Relaxed structures: Pb4SnSe2Te3

Biaxial strain was applied to Pb4SnSe2Te3 in the (010) plane. Positive strain is tensile. Indices refer to the conventional cell of the ordered crystal (Imm2). The atoms and the rest of the lattice relaxed, so that the only stress is the imposed one.

Pb4SnSe2Te3 (Imm2), relaxed in PBEsol (VASP):
{"group": "Imm2", "cell": {"a": 4.429, "b": 6.31, "c": 22.207}, "sites": [["Pb", "2b", 0, 0.5, 0.005], ["Pb", "2b", 0, 0.5, 0.1932], ["Pb", "2b", 0, 0.5, 0.4017], ["Pb", "2b", 0, 0.5, 0.7934], ["Se", "2a", 0, 0, 0.1969], ["Se", "2a", 0, 0, 0.5999], ["Sn", "2b", 0, 0.5, 0.6069], ["Te", "2a", 0, 0, 0.0063], ["Te", "2a", 0, 0, 0.399], ["Te", "2a", 0, 0, 0.7977]]}

Pb4SnSe2Te3 (Imm2), relaxed in LAK (VASP):
{"group": "Imm2", "cell": {"a": 4.533, "b": 6.541, "c": 24.355}, "sites": [["Pb", "2b", 0, 0.5, 0.1862], ["Pb", "2b", 0, 0.5, 0.3917], ["Pb", "2b", 0, 0.5, 0.7842], ["Pb", "2b", 0, 0.5, 0.9971], ["Se", "2a", 0, 0, 0.2068], ["Se", "2a", 0, 0, 0.6084], ["Sn", "2b", 0, 0.5, 0.5983], ["Te", "2a", 0, 0, 0.0146], ["Te", "2a", 0, 0, 0.4085], ["Te", "2a", 0, 0, 0.8042]]}

Pb4SnSe2Te3 (Imm2), +1.5% biaxial strain in the (010) plane, relaxed in HSE06 (VASP):
{"group": "Imm2", "cell": {"a": 4.542, "b": 6.366, "c": 22.785}, "sites": [["Pb", "2b", 0, 0.5, 0.0002], ["Pb", "2b", 0, 0.5, 0.1895], ["Pb", "2b", 0, 0.5, 0.397], ["Pb", "2b", 0, 0.5, 0.7882], ["Se", "2a", 0, 0, 0.2019], ["Se", "2a", 0, 0, 0.6044], ["Sn", "2b", 0, 0.5, 0.6028], ["Te", "2a", 0, 0, 0.0108], ["Te", "2a", 0, 0, 0.4035], ["Te", "2a", 0, 0, 0.8017]]}

Pb4SnSe2Te3 (Imm2), +1.5% biaxial strain in the (010) plane, relaxed in PBEsol (VASP):
{"group": "Imm2", "cell": {"a": 4.495, "b": 6.299, "c": 22.541}, "sites": [["Pb", "2b", 0, 0.5, 0.0047], ["Pb", "2b", 0, 0.5, 0.1929], ["Pb", "2b", 0, 0.5, 0.4013], ["Pb", "2b", 0, 0.5, 0.7931], ["Se", "2a", 0, 0, 0.1971], ["Se", "2a", 0, 0, 0.6005], ["Sn", "2b", 0, 0.5, 0.6065], ["Te", "2a", 0, 0, 0.0066], ["Te", "2a", 0, 0, 0.3993], ["Te", "2a", 0, 0, 0.798]]}

Pb4SnSe2Te3 (Imm2), +1.5% biaxial strain in the (010) plane, relaxed in r2SCAN (VASP):
{"group": "Imm2", "cell": {"a": 4.555, "b": 6.385, "c": 22.843}, "sites": [["Pb", "2b", 0, 0.5, 0.0003], ["Pb", "2b", 0, 0.5, 0.1894], ["Pb", "2b", 0, 0.5, 0.397], ["Pb", "2b", 0, 0.5, 0.788], ["Se", "2a", 0, 0, 0.202], ["Se", "2a", 0, 0, 0.6043], ["Sn", "2b", 0, 0.5, 0.6027], ["Te", "2a", 0, 0, 0.0111], ["Te", "2a", 0, 0, 0.4036], ["Te", "2a", 0, 0, 0.8015]]}

Pb4SnSe2Te3 (Imm2), +3% biaxial strain in the (010) plane, relaxed in HSE06 (VASP):
{"group": "Imm2", "cell": {"a": 4.609, "b": 6.351, "c": 23.122}, "sites": [["Pb", "2b", 0, 0.5, 0.188], ["Pb", "2b", 0, 0.5, 0.3952], ["Pb", "2b", 0, 0.5, 0.7859], ["Pb", "2b", 0, 0.5, 0.9984], ["Se", "2a", 0, 0, 0.2035], ["Se", "2a", 0, 0, 0.6062], ["Sn", "2b", 0, 0.5, 0.6014], ["Te", "2a", 0, 0, 0.0127], ["Te", "2a", 0, 0, 0.4054], ["Te", "2a", 0, 0, 0.8033]]}

Pb4SnSe2Te3 (Imm2), +3% biaxial strain in the (010) plane, relaxed in PBEsol (VASP):
{"group": "Imm2", "cell": {"a": 4.561, "b": 6.286, "c": 22.875}, "sites": [["Pb", "2b", 0, 0.5, 0.1894], ["Pb", "2b", 0, 0.5, 0.3973], ["Pb", "2b", 0, 0.5, 0.7878], ["Pb", "2b", 0, 0.5, 0.9999], ["Se", "2a", 0, 0, 0.2016], ["Se", "2a", 0, 0, 0.6044], ["Sn", "2b", 0, 0.5, 0.603], ["Te", "2a", 0, 0, 0.0111], ["Te", "2a", 0, 0, 0.4034], ["Te", "2a", 0, 0, 0.8021]]}

Pb4SnSe2Te3 (Imm2), +3% biaxial strain in the (010) plane, relaxed in r2SCAN (VASP):
{"group": "Imm2", "cell": {"a": 4.622, "b": 6.367, "c": 23.18}, "sites": [["Pb", "2b", 0, 0.5, 0.1879], ["Pb", "2b", 0, 0.5, 0.395], ["Pb", "2b", 0, 0.5, 0.7857], ["Pb", "2b", 0, 0.5, 0.9986], ["Se", "2a", 0, 0, 0.2037], ["Se", "2a", 0, 0, 0.6061], ["Sn", "2b", 0, 0.5, 0.6012], ["Te", "2a", 0, 0, 0.013], ["Te", "2a", 0, 0, 0.4056], ["Te", "2a", 0, 0, 0.8032]]}

Pb4SnSe2Te3 (Imm2), +4.5% biaxial strain in the (010) plane, relaxed in HSE06 (VASP):
{"group": "Imm2", "cell": {"a": 4.676, "b": 6.332, "c": 23.458}, "sites": [["Pb", "2b", 0, 0.5, 0.1867], ["Pb", "2b", 0, 0.5, 0.3935], ["Pb", "2b", 0, 0.5, 0.7836], ["Pb", "2b", 0, 0.5, 0.997], ["Se", "2a", 0, 0, 0.2045], ["Se", "2a", 0, 0, 0.6078], ["Sn", "2b", 0, 0.5, 0.6003], ["Te", "2a", 0, 0, 0.0147], ["Te", "2a", 0, 0, 0.4073], ["Te", "2a", 0, 0, 0.8047]]}

Pb4SnSe2Te3 (Imm2), +4.5% biaxial strain in the (010) plane, relaxed in PBEsol (VASP):
{"group": "Imm2", "cell": {"a": 4.628, "b": 6.267, "c": 23.208}, "sites": [["Pb", "2b", 0, 0.5, 0.1879], ["Pb", "2b", 0, 0.5, 0.3955], ["Pb", "2b", 0, 0.5, 0.785], ["Pb", "2b", 0, 0.5, 0.9979], ["Se", "2a", 0, 0, 0.203], ["Se", "2a", 0, 0, 0.6063], ["Sn", "2b", 0, 0.5, 0.6018], ["Te", "2a", 0, 0, 0.0133], ["Te", "2a", 0, 0, 0.4054], ["Te", "2a", 0, 0, 0.8039]]}

Pb4SnSe2Te3 (Imm2), +4.5% biaxial strain in the (010) plane, relaxed in r2SCAN (VASP):
{"group": "Imm2", "cell": {"a": 4.689, "b": 6.347, "c": 23.518}, "sites": [["Pb", "2b", 0, 0.5, 0.1865], ["Pb", "2b", 0, 0.5, 0.3933], ["Pb", "2b", 0, 0.5, 0.7836], ["Pb", "2b", 0, 0.5, 0.9972], ["Se", "2a", 0, 0, 0.2049], ["Se", "2a", 0, 0, 0.6077], ["Sn", "2b", 0, 0.5, 0.6001], ["Te", "2a", 0, 0, 0.0149], ["Te", "2a", 0, 0, 0.4074], ["Te", "2a", 0, 0, 0.8045]]}

Pb4SnSe2Te3 (Imm2), +4.5% biaxial strain in the (010) plane, relaxed in LAK (VASP):
{"group": "Imm2", "cell": {"a": 4.737, "b": 6.448, "c": 25.442}, "sites": [["Pb", "2b", 0, 0.5, 0.1833], ["Pb", "2b", 0, 0.5, 0.3879], ["Pb", "2b", 0, 0.5, 0.7788], ["Pb", "2b", 0, 0.5, 0.9945], ["Se", "2a", 0, 0, 0.208], ["Se", "2a", 0, 0, 0.6118], ["Sn", "2b", 0, 0.5, 0.5969], ["Te", "2a", 0, 0, 0.0193], ["Te", "2a", 0, 0, 0.4126], ["Te", "2a", 0, 0, 0.8068]]}

Pb4SnSe2Te3 (Imm2), +4.5% biaxial strain in the (010) plane, other dimensions held, relaxed in HSE06 (VASP):
{"group": "Imm2", "cell": {"a": 4.676, "b": 6.378, "c": 23.458}, "sites": [["Pb", "2b", 0, 0.5, 0.1867], ["Pb", "2b", 0, 0.5, 0.3934], ["Pb", "2b", 0, 0.5, 0.7837], ["Pb", "2b", 0, 0.5, 0.9971], ["Se", "2a", 0, 0, 0.2047], ["Se", "2a", 0, 0, 0.6079], ["Sn", "2b", 0, 0.5, 0.6002], ["Te", "2a", 0, 0, 0.0145], ["Te", "2a", 0, 0, 0.4073], ["Te", "2a", 0, 0, 0.8045]]}

Pb4SnSe2Te3 (Imm2), +4.5% biaxial strain in the (010) plane, other dimensions held, relaxed in PBEsol (VASP):
{"group": "Imm2", "cell": {"a": 4.628, "b": 6.31, "c": 23.208}, "sites": [["Pb", "2b", 0, 0.5, 0.1879], ["Pb", "2b", 0, 0.5, 0.3954], ["Pb", "2b", 0, 0.5, 0.7852], ["Pb", "2b", 0, 0.5, 0.9981], ["Se", "2a", 0, 0, 0.2031], ["Se", "2a", 0, 0, 0.6064], ["Sn", "2b", 0, 0.5, 0.6017], ["Te", "2a", 0, 0, 0.0131], ["Te", "2a", 0, 0, 0.4054], ["Te", "2a", 0, 0, 0.8036]]}

Pb4SnSe2Te3 (Imm2), +4.5% biaxial strain in the (010) plane, other dimensions held, relaxed in r2SCAN (VASP):
{"group": "Imm2", "cell": {"a": 4.689, "b": 6.396, "c": 23.518}, "sites": [["Pb", "2b", 0, 0.5, 0.1866], ["Pb", "2b", 0, 0.5, 0.3931], ["Pb", "2b", 0, 0.5, 0.7837], ["Pb", "2b", 0, 0.5, 0.9973], ["Se", "2a", 0, 0, 0.2051], ["Se", "2a", 0, 0, 0.6078], ["Sn", "2b", 0, 0.5, 0.6], ["Te", "2a", 0, 0, 0.0147], ["Te", "2a", 0, 0, 0.4074], ["Te", "2a", 0, 0, 0.8043]]}
